Relaxed structures from a DFT study of Ga on Dy's site in Dy2O3 (Ia-3)

They can include metastable forms and reference structures, such as a clean host or a free molecule. Learned potentials proposed many of the starting structures, and made any amorphous part.

A periodic cell (Dy63GaO96, charge -1, atomic moments summing to 0.8 μB), relaxed in r2SCAN:
160
Lattice="-10.5989 -10.5989 0 -10.5989 0 -10.5989 0 -10.5989 -10.5989" pbc="T T T"
Ga -10.681 -10.678 -20.944
O -12.085 -11.971 -20.134
O -14.837 -14.391 -19.83
O -17.251 -16.927 -19.692
Dy -13.583 -15.892 -18.547
Dy -12.903 -10.612 -18.541
Dy -15.892 -13.25 -18.207
Dy -10.586 -7.966 -18.224
O -17.263 -14.854 -17.392
O -14.523 -11.651 -17.386
O -9.225 -9.553 -17.383
O -16.947 -19.695 -17.273
O -14.84 -17.389 -17.262
O -11.634 -12.101 -17.259
O -19.702 -17.277 -16.95
O -14.396 -14.525 -16.939
O -12.09 -9.231 -16.947
Dy -13.235 -18.205 -15.884
Dy -15.893 -15.897 -15.895
Dy -18.552 -13.593 -15.899
Dy -13.242 -12.908 -15.893
Dy -15.905 -10.605 -15.891
Dy -10.595 -10.598 -15.895
Dy -7.946 -8.287 -15.899
O -14.41 -19.824 -14.863
O -17.392 -17.265 -14.851
O -9.097 -11.967 -14.851
O -14.401 -9.229 -14.857
O -12.088 -14.526 -14.847
O -11.63 -17.387 -14.518
O -16.938 -14.397 -14.522
O -14.844 -12.098 -14.521
O -9.55 -9.101 -14.523
O -11.645 -6.806 -14.532
O -14.519 -16.939 -14.394
O -19.827 -14.872 -14.42
O -9.218 -14.845 -14.403
O -11.967 -11.641 -14.396
O -6.672 -9.551 -14.404
Dy -15.892 -18.549 -13.59
Dy -10.593 -13.248 -13.59
Dy -12.91 -5.302 -13.257
Dy -18.205 -15.883 -13.246
Dy -12.887 -15.911 -13.234
Dy -13.591 -10.596 -13.247
Dy -8.286 -10.596 -13.248
Dy -2.974 -10.587 -13.248
Dy -10.574 -18.593 -12.878
Dy -15.895 -13.243 -12.898
Dy -5.293 -13.244 -12.913
Dy -10.596 -7.945 -12.907
O -12.05 -20.046 -12.189
O -9.217 -16.898 -12.078
O -14.515 -14.852 -12.094
O -20.022 -12.24 -12.065
O -17.234 -11.63 -12.091
O -6.669 -11.642 -12.097
O -11.966 -9.552 -12.098
O -9.222 -6.342 -12.097
O -11.637 -14.391 -11.969
O -9.549 -12.09 -11.972
O -14.846 -9.096 -11.973
O -4.282 -9.104 -11.964
O -6.348 -6.793 -11.976
O -11.653 -3.817 -11.983
O -12.082 -17.253 -11.612
O -17.378 -14.527 -11.635
O -6.787 -14.52 -11.645
O -14.389 -11.968 -11.638
O -3.801 -11.97 -11.648
O -9.098 -9.223 -11.645
O -12.088 -6.672 -11.647
Dy -7.95 -18.212 -10.616
Dy -15.883 -15.908 -10.605
Dy -10.59 -15.895 -10.596
Dy -13.244 -13.592 -10.596
Dy -18.563 -12.898 -10.618
Dy -7.943 -12.906 -10.599
Dy -15.9 -10.591 -10.596
Dy -10.595 -10.596 -10.599
Dy -5.29 -10.6 -10.6
Dy -13.245 -8.287 -10.6
Dy -2.604 -8.329 -10.623
Dy -7.944 -7.603 -10.599
Dy -15.891 -5.292 -10.597
Dy -10.593 -5.288 -10.607
Dy -13.232 -2.978 -10.614
O -12.088 -11.966 -9.561
O -6.792 -9.227 -9.557
O -14.389 -6.664 -9.553
O -3.793 -6.684 -9.559
O -9.091 -14.518 -9.546
O -17.376 -9.21 -9.541
O -9.101 -3.923 -9.546
O -9.55 -17.391 -9.223
O -14.857 -14.402 -9.23
O -16.949 -12.071 -9.218
O -6.343 -12.1 -9.227
O -0.99 -9.188 -9.242
O -11.637 -9.099 -9.232
O -9.552 -6.793 -9.231
O -11.97 -14.842 -9.093
O -9.222 -11.639 -9.108
O -3.91 -9.566 -9.103
O -14.516 -9.541 -9.102
O -6.665 -6.346 -9.103
O -11.965 -4.253 -9.11
O -9.283 -1.003 -9.124
Dy -10.595 -13.245 -8.29
Dy -5.286 -7.956 -8.303
Dy -15.891 -7.939 -8.286
Dy -10.594 -2.649 -8.293
Dy -8.283 -15.901 -7.951
Dy -18.219 -10.583 -7.968
Dy -12.906 -10.597 -7.953
Dy -8.29 -5.299 -7.951
Dy -2.991 -5.306 -7.958
Dy -7.601 -10.599 -7.949
Dy -10.597 -7.946 -7.606
Dy -5.308 -2.645 -7.614
O -14.532 -11.642 -6.807
O -9.225 -9.553 -6.811
O -1.37 -6.362 -6.813
O -11.965 -6.337 -6.793
O -6.674 -4.254 -6.797
O -9.553 -14.408 -6.677
O -11.655 -12.099 -6.685
O -6.337 -9.108 -6.676
O -4.256 -6.8 -6.677
O -9.551 -3.805 -6.67
O -6.791 -11.977 -6.351
O -12.102 -9.22 -6.356
O -3.812 -3.933 -6.357
O -6.807 -1.364 -6.354
O -9.097 -6.674 -6.347
Dy -13.255 -12.913 -5.308
Dy -15.899 -10.599 -5.306
Dy -10.604 -10.602 -5.301
Dy -7.955 -8.306 -5.293
Dy -2.651 -7.611 -5.307
Dy -10.589 -5.307 -5.288
Dy -5.3 -5.302 -5.303
Dy -0.006 -5.304 -5.311
Dy -7.947 -2.989 -5.303
O -9.125 -11.979 -4.307
O -6.8 -6.676 -4.258
O -1.513 -3.947 -4.275
O -9.569 -9.114 -3.952
O -6.341 -3.803 -3.932
O -4.266 -1.503 -3.944
O -11.984 -11.656 -3.822
O -6.675 -9.567 -3.812
O -3.932 -6.354 -3.81
Dy -10.589 -13.245 -2.995
Dy -5.313 -7.96 -2.993
Dy -8.317 -10.619 -2.61
Dy -7.602 -5.3 -2.647
O -3.923 -4.25 -1.503
O -6.326 -6.782 -1.374
O -8.989 -9.154 -1.143

A periodic cell (Dy63GaO96, charge +2), relaxed in r2SCAN:
160
Lattice="-10.5989 -10.5989 0 -10.5989 0 -10.5989 0 -10.5989 -10.5989" pbc="T T T"
Ga -21.066 -20.985 -20.919
O -12.103 -11.976 -20.052
O -14.855 -14.375 -19.813
O -17.288 -16.934 -19.69
Dy -13.598 -15.881 -18.541
Dy -12.919 -10.633 -18.532
Dy -15.919 -13.246 -18.19
Dy -10.588 -7.94 -18.203
O -17.302 -14.829 -17.355
O -14.544 -11.64 -17.381
O -9.247 -9.579 -17.418
O -16.976 -19.713 -17.293
O -14.868 -17.389 -17.262
O -11.642 -12.102 -17.242
O -12.095 -9.211 -16.982
O -19.72 -17.279 -16.945
O -14.423 -14.521 -16.931
Dy -13.261 -18.204 -15.893
Dy -15.912 -15.895 -15.888
Dy -10.616 -15.867 -15.915
Dy -18.568 -13.567 -15.854
Dy -13.262 -12.908 -15.882
Dy -10.621 -10.601 -15.88
Dy -5.325 -10.598 -15.907
Dy -7.959 -8.292 -15.886
Dy -10.599 -5.31 -15.902
O -14.42 -19.844 -14.863
O -17.411 -17.277 -14.849
O -12.111 -14.522 -14.844
O -9.12 -11.965 -14.846
O -14.405 -9.216 -14.844
O -11.641 -17.377 -14.53
O -16.977 -14.406 -14.508
O -14.882 -12.087 -14.514
O -9.567 -9.092 -14.529
O -11.654 -6.778 -14.523
O -14.537 -16.953 -14.397
O -9.239 -14.857 -14.394
O -19.874 -14.826 -14.376
O -11.989 -11.639 -14.386
O -6.683 -9.558 -14.409
Dy -15.899 -18.562 -13.591
Dy -10.609 -13.248 -13.58
Dy -12.921 -15.895 -13.253
Dy -3.044 -10.69 -13.283
Dy -18.228 -15.914 -13.248
Dy -13.603 -10.592 -13.241
Dy -8.304 -10.596 -13.242
Dy -12.923 -5.298 -13.234
Dy -10.547 -18.45 -12.937
Dy -15.922 -13.254 -12.91
Dy -5.324 -13.259 -12.894
Dy -10.606 -7.941 -12.904
O -11.914 -20.156 -12.303
O -9.205 -16.948 -12.07
O -14.543 -14.84 -12.113
O -6.687 -11.633 -12.084
O -11.99 -9.532 -12.091
O -9.237 -6.338 -12.083
O -11.663 -14.415 -11.963
O -9.568 -12.091 -11.964
O -17.442 -11.685 -12.048
O -14.873 -9.099 -11.962
O -4.196 -9.115 -11.977
O -6.352 -6.811 -11.973
O -11.576 -3.712 -11.948
O -12.088 -17.324 -11.666
O -17.389 -14.548 -11.626
O -6.801 -14.52 -11.635
O -14.468 -11.964 -11.641
O -3.858 -11.983 -11.643
O -9.115 -9.218 -11.642
O -12.103 -6.637 -11.635
Dy -7.958 -18.191 -10.552
Dy -10.614 -15.883 -10.581
Dy -5.295 -15.877 -10.586
Dy -13.269 -13.581 -10.6
Dy -7.961 -12.896 -10.59
Dy -15.895 -10.558 -10.595
Dy -10.609 -10.588 -10.601
Dy -5.315 -10.602 -10.59
Dy -13.253 -8.272 -10.593
Dy -2.665 -8.308 -10.586
Dy -7.955 -7.608 -10.592
Dy -10.598 -5.296 -10.586
Dy -5.283 -5.334 -10.614
Dy -13.237 -2.922 -10.576
Dy -18.392 -12.972 -10.475
O -12.115 -11.961 -9.561
O -17.398 -9.22 -9.55
O -3.773 -6.696 -9.569
O -9.118 -14.521 -9.547
O -6.793 -9.219 -9.544
O -14.412 -6.66 -9.542
O -9.103 -3.883 -9.538
O -9.285 -0.935 -9.414
O -0.92 -9.186 -9.337
O -9.567 -17.376 -9.212
O -14.877 -14.412 -9.235
O -16.945 -12.103 -9.197
O -6.355 -12.081 -9.209
O -11.657 -9.085 -9.223
O -9.554 -6.772 -9.222
O -11.988 -14.844 -9.107
O -9.238 -11.63 -9.101
O -14.544 -9.551 -9.112
O -3.901 -9.541 -9.104
O -6.661 -6.337 -9.099
O -11.964 -4.238 -9.091
Dy -10.607 -13.233 -8.294
Dy -15.898 -7.928 -8.285
Dy -5.299 -7.949 -8.283
Dy -10.636 -2.627 -8.319
Dy -12.906 -10.581 -7.958
Dy -2.995 -5.3 -7.952
Dy -8.3 -15.872 -7.932
Dy -18.216 -10.552 -7.942
Dy -7.621 -10.59 -7.944
Dy -8.293 -5.291 -7.938
Dy -10.608 -7.931 -7.607
Dy -5.296 -2.668 -7.587
O -14.538 -11.637 -6.812
O -9.231 -9.537 -6.78
O -11.984 -6.34 -6.793
O -1.372 -6.34 -6.804
O -6.677 -4.25 -6.786
O -11.628 -12.062 -6.686
O -6.343 -9.091 -6.663
O -4.254 -6.791 -6.67
O -9.556 -3.78 -6.679
O -9.567 -14.377 -6.645
O -3.808 -3.934 -6.359
O -6.827 -1.365 -6.372
O -6.837 -11.946 -6.302
O -12.087 -9.217 -6.331
O -9.107 -6.652 -6.346
Dy -13.28 -12.885 -5.362
Dy -10.619 -10.559 -5.302
Dy -5.297 -10.588 -5.299
Dy -7.937 -8.246 -5.326
Dy -2.65 -7.605 -5.304
Dy -5.304 -5.291 -5.296
Dy -7.965 -2.983 -5.292
O -1.51 -3.901 -4.255
O -6.784 -6.662 -4.245
O -9.132 -11.944 -4.014
O -12.044 -11.639 -3.925
O -9.516 -9.046 -3.916
O -6.357 -3.804 -3.924
O -4.29 -1.517 -3.949
O -6.675 -9.528 -3.77
O -3.916 -6.323 -3.797
Dy -10.765 -13.257 -3.08
Dy -5.282 -7.912 -2.98
Dy -8.257 -10.447 -2.658
Dy -7.603 -5.286 -2.646
O -3.912 -4.244 -1.481
O -6.354 -6.8 -1.354
O -11.418 -10.922 -1.311
O -9.236 -9.325 -0.882

A periodic cell (Dy63GaO96, charge -2), relaxed in r2SCAN:
160
Lattice="-10.5989 -10.5989 0 -10.5989 0 -10.5989 0 -10.5989 -10.5989" pbc="T T T"
O -12.285 -12.096 -19.949
O -14.862 -14.421 -19.828
O -17.25 -16.933 -19.694
Dy -13.586 -15.904 -18.554
Dy -12.918 -10.582 -18.553
Dy -15.874 -13.245 -18.208
Dy -10.603 -7.965 -18.221
O -17.253 -14.855 -17.396
O -14.528 -11.639 -17.369
O -9.209 -9.542 -17.388
O -14.847 -17.39 -17.259
O -16.919 -19.684 -17.248
O -11.62 -12.094 -17.215
O -19.686 -17.264 -16.944
O -14.386 -14.522 -16.941
O -12.067 -9.222 -16.891
Dy -13.238 -18.205 -15.884
Dy -15.886 -15.889 -15.89
Dy -18.548 -13.595 -15.908
Dy -13.236 -12.896 -15.892
Dy -15.901 -10.607 -15.894
Dy -10.583 -10.597 -15.906
Dy -7.94 -8.284 -15.901
O -14.402 -19.823 -14.853
O -14.406 -9.227 -14.855
O -17.387 -17.255 -14.848
O -12.085 -14.52 -14.849
O -9.084 -11.975 -14.848
O -11.635 -17.379 -14.527
O -16.934 -14.387 -14.521
O -14.844 -12.091 -14.515
O -9.534 -9.099 -14.52
O -11.642 -6.804 -14.532
O -14.517 -16.938 -14.393
O -19.818 -14.877 -14.431
O -9.219 -14.85 -14.413
O -11.958 -11.638 -14.382
O -6.666 -9.551 -14.399
Dy -15.896 -18.548 -13.589
Dy -10.59 -13.248 -13.593
Dy -8.281 -10.6 -13.252
Dy -12.911 -5.301 -13.257
Dy -18.2 -15.873 -13.239
Dy -12.889 -15.896 -13.24
Dy -13.585 -10.596 -13.248
Dy -2.977 -10.59 -13.242
Dy -10.564 -18.562 -12.912
Dy -5.293 -13.251 -12.918
Dy -15.893 -13.235 -12.887
Dy -10.593 -7.951 -12.915
O -12.056 -19.996 -12.211
O -9.221 -16.876 -12.081
O -14.511 -14.85 -12.088
O -19.902 -12.329 -12.135
O -6.673 -11.655 -12.102
O -17.204 -11.609 -12.089
O -11.96 -9.557 -12.095
O -9.217 -6.357 -12.114
O -11.633 -14.384 -11.966
O -9.547 -12.095 -11.972
O -14.834 -9.085 -11.978
O -4.306 -9.12 -11.974
O -6.341 -6.787 -11.975
O -11.655 -3.815 -11.991
O -3.806 -11.981 -11.657
O -12.097 -6.684 -11.666
O -12.088 -17.227 -11.624
O -17.36 -14.526 -11.628
O -6.792 -14.524 -11.649
O -14.371 -11.963 -11.638
O -9.098 -9.232 -11.647
Dy -7.949 -18.217 -10.619
Dy -15.894 -15.895 -10.597
Dy -10.59 -15.901 -10.594
Dy -13.242 -13.59 -10.596
Dy -18.562 -12.911 -10.56
Dy -7.943 -12.911 -10.602
Dy -15.894 -10.588 -10.595
Dy -10.592 -10.6 -10.602
Dy -5.289 -10.609 -10.602
Ga -0.107 -10.53 -10.612
Dy -13.241 -8.287 -10.602
Dy -2.641 -8.28 -10.62
Dy -7.946 -7.608 -10.606
Dy -15.894 -5.304 -10.604
Dy -10.598 -5.296 -10.615
Dy -13.242 -2.994 -10.588
O -12.085 -11.97 -9.558
O -6.809 -9.236 -9.562
O -14.397 -6.676 -9.557
O -3.817 -6.67 -9.556
O -9.105 -3.99 -9.582
O -9.091 -14.52 -9.547
O -17.382 -9.215 -9.543
O -9.542 -17.392 -9.225
O -14.841 -14.409 -9.221
O -16.851 -12.066 -9.218
O -6.346 -12.109 -9.227
O -11.635 -9.108 -9.234
O -1.184 -8.995 -9.159
O -9.556 -6.821 -9.239
O -11.967 -14.845 -9.091
O -9.222 -11.646 -9.109
O -3.968 -9.567 -9.105
O -14.508 -9.536 -9.095
O -6.676 -6.351 -9.109
O -11.976 -4.332 -9.135
O -9.076 -1.276 -8.884
Dy -10.593 -13.249 -8.291
Dy -5.303 -7.957 -8.302
Dy -15.896 -7.948 -8.286
Dy -10.626 -2.638 -8.286
Dy -8.279 -15.905 -7.955
Dy -12.905 -10.6 -7.954
Dy -7.603 -10.605 -7.952
Dy -8.305 -5.305 -7.963
Dy -2.988 -5.315 -7.955
Dy -18.198 -10.62 -7.949
Dy -10.599 -7.952 -7.611
Dy -5.289 -2.645 -7.606
O -14.514 -11.644 -6.793
O -9.231 -9.561 -6.82
O -11.972 -6.35 -6.791
O -1.37 -6.349 -6.797
O -6.674 -4.26 -6.812
O -9.549 -14.409 -6.683
O -11.653 -12.105 -6.684
O -6.346 -9.112 -6.68
O -4.256 -6.806 -6.678
O -9.564 -3.834 -6.672
O -6.784 -11.98 -6.355
O -12.108 -9.224 -6.36
O -9.106 -6.685 -6.35
O -3.802 -3.941 -6.346
O -6.767 -1.375 -6.326
Dy -10.595 -15.907 -5.31
Dy -13.243 -12.915 -5.298
Dy -15.887 -10.597 -5.298
Dy -10.604 -10.606 -5.301
Dy -7.959 -8.311 -5.301
Dy -2.646 -7.613 -5.301
Dy -10.595 -5.304 -5.301
Dy -5.306 -5.31 -5.311
Dy -7.955 -2.994 -5.327
O -9.123 -11.978 -4.345
O -6.806 -6.679 -4.263
O -1.508 -3.954 -4.28
O -9.579 -9.111 -3.978
O -6.345 -3.806 -3.944
O -4.255 -1.507 -3.94
O -11.975 -11.654 -3.809
O -6.672 -9.568 -3.825
O -3.938 -6.353 -3.812
Dy -10.573 -13.257 -2.998
Dy -5.316 -7.962 -2.996
Dy -7.604 -5.296 -2.652
Dy -8.289 -10.641 -2.63
O -3.943 -4.27 -1.518
O -6.334 -6.786 -1.38
O -8.945 -9.113 -1.233

A periodic cell (Dy31GaO48, charge +2), relaxed in HSE06:
80
Lattice="0 0 -10.5989 0 10.5989 0 10.5989 0 0" pbc="T T T"
Dy 7.933 2.305 -10.584
Dy 2.612 2.972 -10.574
Dy 10.594 5.285 -10.592
Dy 2.865 8.141 -10.59
O 1.185 9.642 -9.921
O 9.193 9.399 -9.706
O 3.82 1.377 -9.566
O 6.824 3.926 -9.544
O 1.519 6.706 -9.545
O 9.658 1.463 -9.294
O 1.04 3.834 -9.21
O 6.331 6.821 -9.244
O 4.21 9.108 -9.185
O 6.686 1.05 -9.1
O 3.925 4.263 -9.11
O 9.23 6.428 -9.09
Dy 10.583 7.97 -8.407
Dy 5.315 2.677 -8.296
Dy 8.319 0.003 -7.964
Dy 3.073 0.076 -7.926
Dy 2.313 5.313 -7.929
Dy 7.614 5.317 -7.946
Dy 0.023 2.645 -7.611
Dy 5.301 7.937 -7.58
O 1.372 0.95 -6.849
O 9.236 4.246 -6.828
O 3.914 6.364 -6.772
O 6.683 9.561 -6.812
O 4.246 1.476 -6.686
O 6.347 3.807 -6.677
O 1.028 6.854 -6.697
O 9.599 9.105 -6.733
O 9.136 1.357 -6.352
O 1.503 3.902 -6.338
O 6.807 6.671 -6.34
O 3.77 9.251 -6.331
Dy 2.65 2.295 -5.274
Dy 7.953 2.983 -5.315
Dy -0.001 5.301 -5.328
Dy 5.298 5.296 -5.301
Dy 2.631 7.63 -5.264
Dy 7.969 8.296 -5.34
Dy 0.016 10.577 -5.277
Dy 5.313 10.582 -5.277
O 6.809 1.358 -4.251
O 3.811 3.894 -4.273
O 9.126 6.692 -4.239
O 6.369 9.083 -3.95
O 1.502 9.224 -4.008
O 1.051 1.493 -3.901
O 9.553 3.797 -3.939
O 4.231 6.776 -3.936
O 3.909 1.023 -3.753
O 6.673 4.25 -3.801
O 1.345 6.338 -3.791
O 9.236 9.538 -3.812
Dy 5.313 2.642 -2.986
Dy 10.524 7.886 -2.996
Dy 2.98 5.242 -2.678
Dy 8.284 5.282 -2.657
Dy 7.612 10.57 -2.65
Dy 2.31 0.081 -2.538
Dy 5.323 7.921 -2.358
Dy 10.566 2.645 -2.29
O 1.351 4.222 -1.494
O 6.701 6.358 -1.501
O 3.907 9.503 -1.488
O 9.256 0.924 -1.403
O 6.375 1.493 -1.369
O 4.23 3.75 -1.369
O 9.572 6.8 -1.351
O 3.85 6.597 -1.098
O 6.763 9.228 -1.063
O 9.088 3.912 -1.043
O 1.274 1.313 -0.883
O 0.998 9.207 -0.774
Dy 5.314 0.014 -0.011
Ga 10.35 0.285 -0.002
Dy 5.34 5.251 -0.027
Dy 7.948 7.662 -0.022

A periodic cell (Dy31GaO48), relaxed in HSE06:
80
Lattice="0 0 -10.5989 0 10.5989 0 10.5989 0 0" pbc="T T T"
Ga 0.003 0.007 -10.594
Dy 8.005 2.244 -10.575
Dy 2.624 2.962 -10.577
O 9.218 9.3 -9.714
O 3.83 1.379 -9.554
O 6.822 3.917 -9.562
O 1.497 6.706 -9.569
O 9.712 1.379 -9.304
O 1.046 3.832 -9.223
O 6.354 6.816 -9.245
O 4.205 9.107 -9.239
O 1.295 9.715 -9.225
O 6.705 1.032 -9.103
O 3.927 4.251 -9.097
O 9.236 6.391 -9.109
Dy 0.026 8.007 -8.357
Dy 5.319 2.653 -8.294
Dy 2.961 0.025 -7.976
Dy 7.62 5.31 -7.962
Dy 8.353 10.569 -8.008
Dy 2.307 5.321 -7.949
Dy 0.023 2.625 -7.638
Dy 5.287 7.959 -7.624
O 1.377 1.047 -6.769
O 9.24 4.242 -6.819
O 3.924 6.356 -6.793
O 6.68 9.559 -6.825
O 4.251 1.504 -6.673
O 6.355 3.808 -6.675
O 1.038 6.823 -6.684
O 9.566 9.1 -6.707
O 9.104 1.362 -6.395
O 1.503 3.929 -6.35
O 6.789 6.673 -6.359
O 3.781 9.241 -6.359
Dy 5.298 -0.001 -5.301
Dy 10.597 0 -5.301
Dy 2.651 2.307 -5.281
Dy 7.959 2.977 -5.311
Dy 5.298 5.299 -5.302
Dy 10.597 5.3 -5.302
Dy 2.637 7.622 -5.291
Dy 7.945 8.29 -5.323
O 9.091 6.669 -4.254
O 6.814 1.357 -4.246
O 3.807 3.925 -4.245
O 1.491 9.238 -4.211
O 1.031 1.498 -3.895
O 9.559 3.776 -3.919
O 4.241 6.79 -3.929
O 6.347 9.093 -3.931
O 3.916 1.04 -3.779
O 6.671 4.243 -3.812
O 1.356 6.354 -3.785
O 9.219 9.55 -3.833
Dy 5.31 2.638 -2.979
Dy 10.575 7.972 -2.965
Dy 8.288 5.277 -2.654
Dy 2.243 0.027 -2.594
Dy 2.977 5.288 -2.641
Dy 7.635 10.576 -2.628
Dy 5.276 7.946 -2.311
Dy 10.568 2.591 -2.246
O 1.361 4.206 -1.496
O 6.668 6.348 -1.508
O 3.894 9.568 -1.501
O 9.299 0.886 -1.381
O 6.39 1.492 -1.363
O 4.241 3.782 -1.36
O 9.55 6.767 -1.382
O 0.891 9.216 -1.304
O 6.766 9.22 -1.051
O 9.1 3.894 -1.034
O 3.775 6.68 -1.042
O 1.375 1.295 -0.885
Dy 5.298 0 -0.003
Dy 5.299 5.298 -0.003
Dy 10.598 5.3 -0.003
Dy 7.972 7.636 -0.027
Dy 2.592 8.353 -0.033

A periodic cell (Dy31GaO48, charge -1, net moment 1 μB), relaxed in HSE06:
80
Lattice="0 0 -10.5989 0 10.5989 0 10.5989 0 0" pbc="T T T"
Ga 10.524 10.541 -10.377
O 3.817 1.395 -9.557
O 6.813 3.933 -9.574
O 1.504 6.693 -9.553
O 9.12 9.251 -9.572
O 9.613 1.421 -9.27
O 6.349 6.818 -9.25
O 1.041 3.818 -9.242
O 4.238 9.131 -9.235
O 1.309 9.622 -9.15
O 6.687 1.053 -9.116
O 3.947 4.278 -9.105
O 9.228 6.372 -9.112
Dy 5.313 2.661 -8.309
Dy 0.005 7.97 -8.308
Dy 2.971 0.028 -7.98
Dy 2.309 5.306 -7.966
Dy 7.612 5.309 -7.974
Dy 8.285 10.595 -7.968
Dy 0.004 2.643 -7.643
Dy 5.287 7.963 -7.633
O 1.36 1.054 -6.813
O 9.227 4.253 -6.825
O 3.925 6.353 -6.811
O 6.658 9.557 -6.817
O 4.247 1.51 -6.691
O 6.348 3.812 -6.68
O 1.037 6.8 -6.69
O 9.542 9.1 -6.691
O 9.087 1.381 -6.379
O 1.491 3.929 -6.367
O 6.785 6.674 -6.367
O 3.785 9.239 -6.375
Dy 5.281 0.004 -5.313
Dy 10.584 0.006 -5.311
Dy 2.635 2.305 -5.307
Dy 7.954 2.993 -5.305
Dy 5.294 5.304 -5.312
Dy 10.591 5.298 -5.311
Dy 2.635 7.619 -5.317
Dy 7.942 8.291 -5.315
O 6.781 1.377 -4.281
O 3.787 3.938 -4.269
O 9.075 6.656 -4.283
O 1.47 9.234 -4.319
O 1.019 1.497 -3.965
O 6.33 9.098 -3.957
O 9.559 3.803 -3.94
O 4.253 6.811 -3.945
O 3.914 1.04 -3.826
O 6.661 4.256 -3.812
O 1.367 6.342 -3.835
O 9.208 9.554 -3.829
Dy 5.28 2.644 -3.003
Dy 0.002 7.962 -3.013
Dy 7.616 0.021 -2.66
Dy 2.984 5.324 -2.656
Dy 8.297 5.288 -2.659
Dy 2.273 10.593 -2.625
Dy 0.018 2.614 -2.293
Dy 5.296 7.969 -2.321
O 9.161 1.136 -1.589
O 1.373 4.31 -1.496
O 6.676 6.359 -1.52
O 1.151 8.981 -1.471
O 3.953 9.581 -1.51
O 6.318 1.513 -1.379
O 4.259 3.828 -1.39
O 9.54 6.801 -1.394
O 1.599 1.449 -1.144
O 6.799 9.241 -1.058
O 9.114 3.952 -1.028
O 3.814 6.686 -1.05
Dy 5.297 0.016 -0.016
Dy 7.99 2.282 -0.035
Dy 2.644 2.997 -0.027
Dy 0.007 5.324 -0.019
Dy 5.312 5.307 -0.019
Dy 7.96 7.635 -0.027
Dy 2.625 8.309 -0.035

A periodic cell (Dy31GaO48, charge -2), relaxed in HSE06:
80
Lattice="0 0 -10.5989 0 10.5989 0 10.5989 0 0" pbc="T T T"
Dy 7.954 7.613 -10.586
Dy 2.636 8.285 -10.571
O 6.78 3.924 -9.565
O 1.498 6.635 -9.561
O 3.791 1.373 -9.55
O 8.933 9.12 -9.372
O 1.049 3.792 -9.23
O 6.338 6.776 -9.225
O 4.312 9.109 -9.218
O 6.635 1.041 -9.1
O 9.4 1.633 -9.144
O 3.936 4.263 -9.096
O 9.219 6.285 -9.11
O 1.462 9.393 -8.958
Dy 5.292 2.642 -8.299
Dy 10.566 7.966 -8.289
Dy 8.283 0.028 -7.963
Dy 2.302 5.294 -7.961
Dy 7.606 5.276 -7.961
Dy 2.982 10.583 -7.959
Dy 10.582 2.641 -7.619
Dy 5.323 7.958 -7.61
O 1.372 1.051 -6.809
O 9.22 4.256 -6.783
O 3.936 6.342 -6.81
O 6.671 9.564 -6.778
O 4.261 1.505 -6.663
O 6.34 3.79 -6.662
O 1.034 6.779 -6.678
O 9.562 9.101 -6.631
O 9.106 1.381 -6.293
O 1.504 3.936 -6.341
O 6.807 6.661 -6.344
O 3.819 9.221 -6.344
Dy 10.597 0.002 -5.3
Dy 2.638 2.303 -5.306
Dy 7.957 2.991 -5.277
Dy 5.299 5.3 -5.3
Dy 10.598 5.298 -5.304
Dy 2.638 7.608 -5.325
Dy 7.957 8.296 -5.295
Dy 5.295 10.598 -5.299
O 6.775 1.377 -4.263
O 3.789 3.938 -4.26
O 9.091 6.659 -4.267
O 1.489 9.222 -4.321
O 1.036 1.498 -3.966
O 9.562 3.821 -3.928
O 4.256 6.81 -3.94
O 6.334 9.092 -3.939
O 3.921 1.035 -3.821
O 6.661 4.256 -3.792
O 1.376 6.337 -3.827
O 9.224 9.549 -3.793
Dy 5.273 2.639 -2.993
Dy 0.018 7.953 -2.99
Dy 7.611 0.018 -2.646
Dy 2.991 5.325 -2.642
Dy 8.295 5.305 -2.641
Dy 2.31 10.566 -2.633
Dy 0.031 2.638 -2.315
Dy 5.303 7.959 -2.303
O 9.118 1.229 -1.665
O 1.381 4.313 -1.493
O 6.66 6.336 -1.509
O 1.238 8.923 -1.49
O 3.971 9.567 -1.498
O 6.285 1.493 -1.379
O 4.257 3.82 -1.38
O 9.548 6.809 -1.377
O 1.642 1.464 -1.209
O 6.808 9.226 -1.052
O 9.1 3.969 -1.036
O 3.822 6.673 -1.035
Dy 5.301 0.001 0
Dy 7.965 2.313 -0.032
Dy 2.642 2.984 -0.019
Dy 0.001 5.303 -0.004
Dy 5.299 5.297 -0.004
Ga 10.581 10.597 -0.001
